SrMgIrGa (R3m)

This crystal was built from SrMgNiGa (R3m) by replacing Ni by Ir.

Method
Structure relaxed by r2SCAN in our DFT code. Relaxed separately: the hybrid HSE06 (our DFT code).

Computing times, on virtual CPUs of a shared AMD EPYC server
Method | k-points | One run
r2SCAN (our DFT code) | 11×11×11 | 86 s on 1 CPU
r2SCAN-L (VASP) | 11×11×11 | not given
r2SCAN+SOC (our DFT code) | 11×11×11 | 93 s on 2 CPUs
HSE06 (our DFT code) | 9×9×9 | 46 s on 6 CPUs
HSE12 (our DFT code) | 9×9×9 | 55 s on 6 CPUs
One run is the wall time to compute the 4-atom cell from scratch, at fixed geometry with those k-points, plus any analysis of its bands, orbitals and charges, which differs between methods.

The plasma energy is the unscreened one, from the bands' slopes on the Fermi surface, which was sampled on a fine grid of its own, and not on the k-mesh. It is not the plasmon's energy, which is shifted by transitions between bands. Among metals that have been measured, Drude fits to optical data mostly come within 10% of such values for simple and noble metals. They are up to about 40% lower for transition metals and their compounds, and lower still for strongly correlated ones. The mean over directions is a root mean square, and can be far from the value in any one direction: here the values in the basal plane and along c differ by a factor of up to 3.0. Spin-orbit coupling can matter with Ir: in tests on metals with 5d elements, it lowered the plasma energy by 5% typically and 17% at most. The resistivity is only the part that phonons cause in a perfect, ordered crystal, by the Boltzmann equation with harmonic phonons and no thermal expansion. In tests, half of 74 compounds measured 1.1 to 2 times r2SCAN's value, or 1.2 to 2.1 times PBEsol's, in part from their defects. A quarter measured more, carbides often several times as much, and a few about a third less than was computed. Spin-orbit coupling is left out, and can matter with Ir: in tests with Ta, W, Re, Ir and Pt, leaving it out put the resistivity 4 to 36% low. The mean over directions is the inverse of the mean conductivity, and is near a polycrystal's value. HSE06 tends to make a metal's bands too wide and its moments too large, so a GGA is often nearer to measurement.

Properties
Property | r2SCAN | HSE06
Formation energy (eV/atom) | −0.437 | −0.422
Volume per atom (Å³) | 23.65 | 23.75
Resistivity from phonons at 300 K (mean over directions), in μΩ cm | 30.7 | n/a
Drude plasma energy (mean over directions), in eV | 4.50 | n/a

It has no band gap in r2SCAN. It has none in HSE06 or HSE12 either.

Stability
At 0 K, r2SCAN finds no imaginary vibration in a supercell of 256 atoms, though the machine-learned potential MACE-MPA-0 finds a vibration that is very soft or unstable.

Structure
The crystal is trigonal (R3m). Its primitive cell in JSON:
{"lattice_angstrom": [[-4.3665, 0.0, 0.0], [2.1832, -3.7815, 0.0], [2.1832, 1.2605, 5.7292]], "species": ["Mg", "Ir", "Ga", "Sr"], "fractional": [[0.6252, 0.8126, 0.4378], [0.0721, 0.536, 0.6081], [0.4227, 0.2114, 0.6341], [0.004, 0.002, 0.006]]}